Relaxed structures: Hf2Ta3Mo3C8

One point defect at a time was put into Hf2Ta3Mo3C8: Mo vacancy (site 1 of 3); Mo vacancy (site 2 of 3); Ta-on-Hf antisite (site 1 of 2). The perfect cell has 32 atoms. Its lattice was held, and the atoms relaxed.

A neutral Mo vacancy (site 1 of 3) in Hf2Ta3Mo3C8 (P1), 32-atom cell, relaxed in r2SCAN (doubtful: the cells may differ in a second way, such as a distortion that only some of them made, so their differences needn't come from the stated change):
31
Lattice="0 -6.285 0 -6.9443 -1.5712 -0.0569 -0.4331 1.5712 -8.1941" pbc="T T T"
Mo -0.432 -4.709 -8.155
C -5.172 0.006 -7.804
C -5.155 -3.137 -7.734
Mo -2.784 -3.041 -7.16
Mo -2.728 -0.082 -7.125
C -0.743 -3.153 -6.663
C -0.749 -0.008 -6.686
Ta -5.537 -4.686 -6.306
Ta -5.59 -1.587 -6.316
C -3.314 -4.719 -5.678
C -3.343 -1.57 -5.652
Ta -1.111 -1.589 -5.194
Ta -1.152 -4.71 -5.102
C -5.884 -6.277 -4.731
C -5.867 -3.15 -4.717
Ta -3.687 -3.149 -4.155
Ta -3.704 -0.011 -4.159
C -1.546 -3.137 -3.63
C -1.532 -0.007 -3.627
Hf -6.248 -1.575 -3.174
Hf -6.27 -4.71 -3.096
C -4.054 -4.72 -2.602
C -4.069 -1.565 -2.61
Hf -1.891 -1.581 -1.952
Hf -1.864 -4.709 -1.948
C -6.554 -6.314 -1.528
C -6.564 -3.098 -1.534
Mo -4.632 -6.183 -1.038
Mo -4.598 -3.242 -1.034
C -2.196 -6.289 -0.385
C -2.254 -3.144 -0.43

A neutral Mo vacancy (site 1 of 3) in Hf2Ta3Mo3C8 (P1), 32-atom cell, relaxed in PBEsol (doubtful: the cells may differ in a second way, such as a distortion that only some of them made, so their differences needn't come from the stated change):
31
Lattice="0 -6.2526 -0.0001 -6.8803 -1.5631 -0.0511 -0.4226 1.563 -8.15" pbc="T T T"
Mo -7.298 -6.252 -8.172
C -5.099 0.006 -7.753
C -5.103 -3.123 -7.697
Mo -2.789 -3.06 -7.119
Mo -2.73 -0.057 -7.093
C -0.742 -0.014 -6.663
C -0.739 -3.131 -6.643
Ta -5.482 -4.664 -6.257
Ta -5.519 -1.58 -6.267
C -3.288 -4.693 -5.65
C -3.312 -1.562 -5.631
Ta -1.104 -1.576 -5.165
Ta -1.133 -4.684 -5.086
C -5.83 -6.245 -4.699
C -5.813 -3.132 -4.684
Ta -3.657 -3.133 -4.122
Ta -3.67 -0.001 -4.127
C -1.525 -3.121 -3.607
C -1.513 -0.006 -3.606
Hf -6.207 -4.685 -3.067
Hf -6.189 -1.566 -3.141
C -4.01 -4.695 -2.578
C -4.027 -1.558 -2.58
Hf -1.863 -1.573 -1.952
Hf -1.839 -4.684 -1.946
C -6.494 -6.276 -1.499
C -6.504 -3.087 -1.505
Mo -4.548 -6.167 -1.036
Mo -4.515 -3.212 -1.029
C -2.196 -6.259 -0.391
C -2.241 -3.126 -0.418

A neutral Mo vacancy (site 2 of 3) in Hf2Ta3Mo3C8 (P1), 32-atom cell, relaxed in r2SCAN:
31
Lattice="0 -6.285 0 -6.9443 -1.5712 -0.0569 -0.4331 1.5712 -8.1941" pbc="T T T"
C -5.143 -3.145 -7.758
C -5.179 -0.001 -7.759
Mo -2.984 -3.137 -7.058
C -0.768 -3.137 -6.689
C -0.736 -0.004 -6.666
Ta -5.42 -4.743 -6.292
Ta -5.427 -1.527 -6.3
C -3.34 -4.683 -5.664
C -3.331 -1.606 -5.662
Ta -1.137 -4.737 -5.232
Ta -1.132 -1.551 -5.222
C -5.88 -6.28 -4.724
C -5.865 -3.146 -4.71
Ta -3.676 0.003 -4.229
Ta -3.719 -3.138 -4.053
C -1.514 -3.137 -3.663
C -1.501 -0.005 -3.669
Hf -6.229 -4.725 -3.051
Hf -6.24 -1.569 -3.069
C -4.032 -4.729 -2.606
C -4.051 -1.565 -2.599
Hf -1.878 -4.72 -2.093
Hf -1.875 -1.566 -2.055
C -6.611 -6.284 -1.477
C -6.615 -3.142 -1.482
Mo -4.215 -6.336 -1.008
Mo -4.21 -3.123 -0.963
C -2.237 -6.3 -0.463
C -2.235 -3.12 -0.451
Mo -0.28 -6.282 -0.017
Mo -0.303 -3.126 -0.015

A neutral Mo vacancy (site 2 of 3) in Hf2Ta3Mo3C8 (P1), 32-atom cell, relaxed in PBEsol:
31
Lattice="0 -6.2526 -0.0001 -6.8803 -1.5631 -0.0511 -0.4226 1.563 -8.15" pbc="T T T"
C -5.109 -3.129 -7.726
C -5.136 -0.003 -7.722
Mo -2.942 -3.127 -7.05
C -0.757 -3.121 -6.658
C -0.747 -0.002 -6.641
Ta -5.382 -1.529 -6.252
Ta -5.383 -4.718 -6.248
C -3.305 -4.667 -5.644
C -3.297 -1.59 -5.644
Ta -1.126 -4.711 -5.192
Ta -1.122 -1.544 -5.184
C -5.825 -6.249 -4.693
C -5.809 -3.129 -4.685
Ta -3.642 0.002 -4.191
Ta -3.673 -3.122 -4.048
C -1.495 -3.121 -3.639
C -1.484 -0.004 -3.639
Hf -6.178 -1.561 -3.057
Hf -6.169 -4.699 -3.041
C -3.99 -4.703 -2.578
C -4.009 -1.556 -2.579
Hf -1.85 -4.694 -2.064
Hf -1.851 -1.557 -2.029
C -6.529 -6.251 -1.456
C -6.527 -3.126 -1.463
Mo -4.205 -6.302 -1.006
Mo -4.198 -3.102 -0.973
C -2.217 -6.27 -0.447
C -2.215 -3.099 -0.437
Mo -0.237 -6.262 -0.003
Mo -0.268 -3.098 -0.002

A neutral Ta-on-Hf antisite (site 1 of 2) in Hf2Ta3Mo3C8 (P1), 32-atom cell, relaxed in r2SCAN (doubtful: the cells may differ in a second way, such as a distortion that only some of them made, so their differences needn't come from the stated change):
32
Lattice="0 -6.285 0 -6.9443 -1.5712 -0.0569 -0.4331 1.5712 -8.1941" pbc="T T T"
Mo -7.261 -3.26 -8.247
C -5.112 -3.144 -7.792
C -5.089 0.001 -7.721
Mo -2.881 -3.031 -7.102
Mo -2.866 -0.133 -7.07
C -0.727 -3.153 -6.666
C -0.727 -0.001 -6.712
Ta -5.435 -4.742 -6.265
Ta -5.51 -1.574 -6.265
C -3.335 -4.722 -5.66
C -3.392 -1.579 -5.602
Ta -1.201 -4.7 -5.209
Ta -1.22 -1.582 -5.206
C -5.889 -6.28 -4.734
C -5.882 -3.148 -4.74
Ta -3.669 -3.117 -4.151
Ta -3.672 -0.035 -4.125
C -1.535 -3.164 -3.61
C -1.543 0.023 -3.617
Hf -6.258 -4.713 -3.136
Hf -6.285 -1.561 -3.145
C -4.023 -4.712 -2.576
C -4.049 -1.574 -2.603
Hf -1.857 -1.564 -1.951
Ta -1.904 -4.707 -1.94
C -6.671 -6.278 -1.621
C -6.609 -3.139 -1.539
Mo -4.601 -6.367 -1.05
Mo -4.589 -3.021 -1.039
C -2.19 -3.17 -0.459
C -2.19 -6.242 -0.431
Mo -6.81 -7.744 -0.091

A neutral Ta-on-Hf antisite (site 1 of 2) in Hf2Ta3Mo3C8 (P1), 32-atom cell, relaxed in PBEsol (doubtful: the cells may differ in a second way, such as a distortion that only some of them made, so their differences needn't come from the stated change):
32
Lattice="0 -6.2526 -0.0001 -6.8803 -1.5631 -0.0511 -0.4226 1.563 -8.15" pbc="T T T"
C -5.054 -3.128 -7.748
C -5.05 0.004 -7.686
Mo -2.873 -3.036 -7.073
Mo -2.864 -0.115 -7.045
C -0.729 -0.002 -6.687
C -0.728 -3.131 -6.636
Ta -5.39 -4.711 -6.221
Ta -5.443 -1.561 -6.221
C -3.301 -4.697 -5.629
C -3.342 -1.569 -5.581
Ta -1.179 -4.68 -5.169
Ta -1.19 -1.575 -5.159
C -5.835 -6.249 -4.702
C -5.83 -3.132 -4.707
Ta -3.642 -3.101 -4.127
Ta -3.646 -0.03 -4.104
C -1.513 -3.148 -3.583
C -1.521 0.023 -3.593
Hf -6.192 -4.69 -3.104
Hf -6.216 -1.556 -3.113
C -4.007 -1.567 -2.581
C -3.982 -4.687 -2.547
Ta -1.867 -4.679 -1.956
Hf -1.836 -1.557 -1.953
C -6.594 -6.245 -1.595
C -6.543 -3.125 -1.511
Mo -4.53 -6.329 -1.055
Mo -4.512 -3.022 -1.037
C -2.171 -3.152 -0.453
C -2.185 -6.219 -0.413
Mo -6.772 -7.71 -0.079
Mo -6.769 -4.791 -0.051
